Relaxed structures: UOTe

Superlattices of UOTe and USTe were built with (100) interfaces. Each has n planes of O and then n of S, and n was varied. Each stands free: its atoms and lattice relaxed, so the two kinds of layer share one in-plane lattice. The two pure crystals are given unstrained, in the same structure.

UOTe (P4/nmm), spin-polarized, relaxed in PBEsol (VASP):
{"group": "P4/nmm", "origin": 2, "cell": {"a": 3.936, "c": 7.383}, "sites": [["O", "2a", 0.25, 0.75, 0], ["Te", "2c", 0.25, 0.25, 0.3708], ["U", "2c", 0.25, 0.25, 0.8363]]}

U2SOTe2 (P-4m2), 1 + 1 superlattice, spin-polarized, unstable to distortion according to a learned potential, relaxed in r2SCAN (VASP):
{"group": "P-4m2", "cell": {"a": 4.242, "c": 7.702}, "sites": [["O", "1b", 0.5, 0.5, 0], ["S", "1a", 0, 0, 0], ["Te", "2g", 0, 0.5, 0.6299], ["U", "2g", 0, 0.5, 0.1941]]}

USTe (P4/nmm), spin-polarized, relaxed in r2SCAN (VASP):
{"group": "P4/nmm", "origin": 2, "cell": {"a": 4.435, "c": 7.82}, "sites": [["S", "2a", 0.25, 0.75, 0], ["Te", "2c", 0.25, 0.25, 0.3699], ["U", "2c", 0.25, 0.25, 0.7915]]}
